Relaxed structures: Sr2MnGe2OS6

In Sr2MnGe2OS6, one Ge atom in 8 was replaced by In or Sb. All runs used one cell of 48 atoms, in which the atoms and the lattice relaxed.

Sr2MnGe2OS6 (P-421m), spin-polarized, not the ground state, relaxed in r2SCAN:
{"group": "P-42_1m", "cell": {"a": 9.534, "c": 6.224}, "sites": [["Ge", "4e", 0.1252, 0.3748, 0.9156], ["Mn", "2a", 0, 0, 0], ["O", "2c", 0, 0.5, 0.7977], ["S", "4e", 0.1338, 0.3662, 0.261], ["S", "8f", 0.0621, 0.1795, 0.749], ["Sr", "4e", 0.1577, 0.6577, 0.4954]]}

Sr2MnGe2OS6 (P-421m), spin-polarized, not the ground state, relaxed in PBEsol:
{"group": "P-42_1m", "cell": {"a": 9.452, "c": 6.117}, "sites": [["Ge", "4e", 0.1267, 0.3733, 0.9175], ["Mn", "2a", 0, 0, 0], ["O", "2c", 0, 0.5, 0.7937], ["S", "4e", 0.1344, 0.3656, 0.2702], ["S", "8f", 0.063, 0.1757, 0.7471], ["Sr", "4e", 0.1567, 0.6567, 0.498]]}

Sr2MnGe2OS6 (P-421m), spin-polarized, not the ground state, relaxed in HSE06:
{"group": "P-42_1m", "cell": {"a": 9.565, "c": 6.244}, "sites": [["Ge", "4e", 0.1246, 0.3754, 0.9158], ["Mn", "2a", 0, 0, 0], ["O", "2c", 0, 0.5, 0.8006], ["S", "4e", 0.1334, 0.3666, 0.2603], ["S", "8f", 0.0621, 0.1815, 0.7483], ["Sr", "4e", 0.1581, 0.6581, 0.4941]]}

In substituting for Ge in Sr2MnGe2OS6 (P-421m), 1 in 8, spin-polarized, not the ground state, relaxed in r2SCAN:
48
Lattice="9.5173 -0.0234 6.2482 -0.041 9.5348 6.2752 0.0234 -9.5173 6.2482" pbc="T T T"
Mn 0.021 -0.02 0.066
S 0.551 1.538 1.7
S 1.248 3.498 4.564
S 1.719 -0.627 4.693
O 4.774 -0.028 5.023
Ge 3.57 -1.21 5.763
Ge 5.957 1.177 5.763
Mn 4.79 -4.791 6.314
In 1.246 -5.993 6.664
Ge 1.177 3.57 6.711
O -0.013 4.76 7.462
S 0.586 1.69 7.728
S 3.057 4.161 7.728
S 6.5 -4.172 7.827
S 8.919 -1.753 7.827
S 6.34 5.415 7.848
S 3.233 -5.321 7.948
S 3.477 -1.27 7.912
S 6.016 1.27 7.912
S 3.446 8.243 7.916
Sr 3.275 -8.022 9.349
Sr 1.465 -3.254 9.341
Sr 3.226 1.521 9.345
Sr 8.001 3.282 9.341
Sr 6.255 -1.508 9.391
Sr 1.494 6.231 9.399
Sr 6.198 8.043 9.41
S 1.273 3.474 10.582
S 5.398 -6.49 10.941
S 8.243 -3.496 10.943
S 4.131 -3.037 10.936
S 7.784 0.616 10.936
S 8.195 6.046 10.868
S 1.676 -0.583 10.988
S 5.33 3.071 10.988
S 4.131 6.446 11.022
O 4.741 0.006 11.279
Ge 3.549 -1.188 12.013
Ge 5.935 1.198 12.013
Mn 4.787 -4.75 12.448
Mn 9.497 -0.04 12.448
Ge 8.305 5.936 13.008
Ge 8.282 -3.535 13.11
O 9.422 -4.675 13.904
S 8.849 -1.617 14.096
S 6.022 1.277 14.164
Sr 8.033 3.229 15.647
S 7.819 0.592 17.27

In substituting for Ge in Sr2MnGe2OS6 (P-421m), 1 in 8, spin-polarized, not the ground state, relaxed in PBEsol:
48
Lattice="9.4161 -0.0102 6.1444 -0.0324 9.4383 6.1784 0.0102 -9.4161 6.1444" pbc="T T T"
Mn 0.022 -0.008 0.065
S 0.55 1.488 1.694
S 1.244 3.458 4.444
S 1.661 -0.626 4.602
O 4.72 -0.017 4.918
Ge 3.514 -1.206 5.681
Ge 5.909 1.189 5.681
Mn 4.722 -4.735 6.209
In 1.247 -5.95 6.551
Ge 1.181 3.522 6.599
O -0.013 4.716 7.37
S 0.589 1.636 7.619
S 3.067 4.114 7.619
S 6.38 -4.108 7.699
S 8.811 -1.677 7.699
S 6.245 5.376 7.718
S 3.225 -5.263 7.839
S 3.434 -1.258 7.838
S 5.961 1.269 7.838
S 3.411 8.159 7.847
Sr 3.239 -7.942 9.217
Sr 1.431 -3.22 9.18
Sr 3.205 1.498 9.212
Sr 7.923 3.272 9.18
Sr 1.467 6.162 9.234
Sr 6.179 -1.476 9.254
Sr 6.134 7.974 9.271
S 1.269 3.434 10.377
S 8.107 6.002 10.635
S 5.339 -6.374 10.746
S 8.147 -3.444 10.696
S 4.073 -3.032 10.747
S 7.735 0.63 10.747
S 1.611 -0.581 10.804
S 5.284 3.092 10.804
S 4.085 6.35 10.836
O 4.68 0.023 11.074
Ge 3.492 -1.181 11.833
Ge 5.884 1.211 11.833
Mn 4.723 -4.696 12.242
Mn 9.398 -0.02 12.242
Ge 8.201 5.908 12.784
Ge 8.177 -3.474 12.87
O 9.319 -4.616 13.685
S 8.743 -1.552 13.862
S 5.96 1.281 13.992
Sr 7.957 3.226 15.379
S 7.769 0.608 16.98

In substituting for Ge in Sr2MnGe2OS6 (P-421m), 1 in 8, spin-polarized, not the ground state, relaxed in HSE06:
48
Lattice="9.546 -0.0321 6.2748 -0.0441 9.558 6.2935 0.0321 -9.546 6.2748" pbc="T T T"
Mn 0.025 -0.022 0.063
S 0.578 1.552 1.714
S 1.248 3.509 4.584
S 1.754 -0.638 4.705
O 4.8 -0.043 5.06
Ge 3.593 -1.219 5.785
Ge 5.976 1.164 5.785
Mn 4.811 -4.814 6.338
In 1.249 -6.006 6.684
Ge 1.17 3.587 6.736
O -0.023 4.78 7.467
S 0.577 1.719 7.759
S 3.038 4.18 7.759
S 6.529 -4.172 7.875
S 8.929 -1.772 7.875
S 3.491 -1.275 7.935
S 6.032 1.266 7.935
S 6.381 5.412 7.886
S 3.457 8.259 7.934
S 3.237 -5.367 7.989
Sr 3.311 -8.068 9.39
Sr 1.475 -3.268 9.381
Sr 6.261 -1.504 9.435
Sr 3.218 1.539 9.356
Sr 8.025 3.282 9.381
Sr 1.502 6.246 9.44
S 1.27 3.487 10.626
S 8.216 6.055 10.916
S 5.427 -6.543 10.979
S 8.272 -3.515 11.001
S 4.143 -3.033 10.967
S 1.704 -0.59 11.023
S 7.79 0.614 10.967
S 5.347 3.053 11.023
S 4.144 6.466 11.056
O 4.762 -0.005 11.341
Ge 3.569 -1.194 12.055
Ge 5.951 1.188 12.055
Mn 4.809 -4.77 12.491
Mn 9.527 -0.052 12.491
Ge 8.329 5.942 13.054
Ge 8.319 -3.562 13.172
O 9.464 -4.707 13.948
S 8.89 -1.656 14.161
S 6.043 1.268 14.209
Sr 6.255 -1.498 15.699
Sr 8.057 3.222 15.714
S 7.837 0.581 17.331

Sb substituting for Ge in Sr2MnGe2OS6 (P-421m), 1 in 8, spin-polarized, not the ground state, relaxed in r2SCAN:
48
Lattice="9.5156 0.0154 6.1928 -0.0804 9.6114 6.3416 -0.0154 -9.5156 6.1928" pbc="T T T"
S 0.536 1.688 1.604
S 1.69 -0.603 4.646
S 1.212 3.553 4.62
O 4.742 0.023 4.968
Ge 3.55 -1.18 5.7
Ge 5.945 1.215 5.7
Mn -0.023 0.023 6.202
Mn -0.047 9.56 6.352
Sb 1.036 -5.802 6.588
Ge 1.135 3.631 6.774
O -0.053 4.819 7.546
S 3.062 -5.286 7.797
S 6.487 -4.17 7.795
S 8.936 -1.722 7.795
S 0.539 1.744 7.76
S 3.022 4.226 7.76
S 3.468 -1.271 7.852
S 6.036 1.297 7.852
S 6.288 5.497 7.888
S 3.394 8.353 7.926
Sr 3.264 1.502 9.245
Sr 3.218 -7.984 9.278
Sr 6.266 -1.501 9.35
Sr 1.391 -3.171 9.428
Sr 7.936 3.375 9.428
Sr 1.48 6.305 9.413
Sr 6.15 8.147 9.423
S 1.343 3.422 10.559
S 5.353 -6.44 10.839
S 4.1 -2.971 10.903
S 1.636 -0.497 10.939
S 7.736 0.666 10.903
S 5.262 3.129 10.939
S 8.148 6.148 10.923
S 8.303 -3.538 10.991
S 4.085 6.565 11.016
O 4.712 0.054 11.232
Ge 3.5 -1.117 11.964
Ge 5.882 1.266 11.964
Mn 4.727 -4.727 12.395
Mn 4.721 4.827 12.545
Ge 8.252 6.044 13.067
Ge 8.187 -3.422 13.156
O 9.318 -4.553 14.054
S 8.784 -1.507 14.08
S 5.928 1.387 14.119
Sr 7.976 3.301 15.606
S 7.716 0.696 17.209

Sb substituting for Ge in Sr2MnGe2OS6 (P-421m), 1 in 8, spin-polarized, not the ground state, relaxed in PBEsol:
48
Lattice="9.4463 0.0081 6.1021 -0.0544 9.5088 6.1987 -0.0081 -9.4463 6.1021" pbc="T T T"
S 0.534 1.562 1.611
Sr 3.23 1.497 3.069
S 1.224 3.503 4.466
S 1.653 -0.613 4.573
O 4.714 0.013 4.872
Ge 3.521 -1.2 5.627
Ge 5.927 1.206 5.627
Mn -0.017 0.019 6.094
Mn -0.03 9.458 6.229
Sb 1.117 -5.844 6.513
Ge 1.161 3.566 6.628
O -0.031 4.758 7.404
S 0.568 1.676 7.636
S 3.051 4.159 7.636
S 3.157 -5.253 7.713
S 6.409 -4.133 7.679
S 8.861 -1.682 7.679
S 6.231 5.435 7.734
S 3.457 -1.281 7.786
S 6.008 1.27 7.786
S 3.393 8.257 7.831
Sr 3.26 1.467 9.109
Sr 1.392 -3.161 9.236
Sr 6.222 -1.495 9.218
Sr 7.889 3.335 9.236
Sr 1.476 6.244 9.207
Sr 6.125 8.057 9.261
S 1.305 3.422 10.298
S 8.11 6.071 10.648
S 5.332 -6.372 10.675
S 8.218 -3.491 10.706
S 4.063 -3.013 10.709
S 1.619 -0.514 10.743
S 7.74 0.664 10.709
S 5.241 3.108 10.743
S 4.079 6.436 10.796
O 4.71 0.017 11.011
Ge 3.484 -1.145 11.772
Ge 5.872 1.243 11.772
Mn 4.701 -4.702 12.196
Mn 4.716 4.765 12.331
Ge 8.203 5.979 12.802
Ge 8.125 -3.397 12.874
O 9.275 -4.548 13.738
S 8.739 -1.496 13.836
S 5.917 1.342 13.933
Sr 7.93 3.26 15.309
S 7.737 0.656 16.899
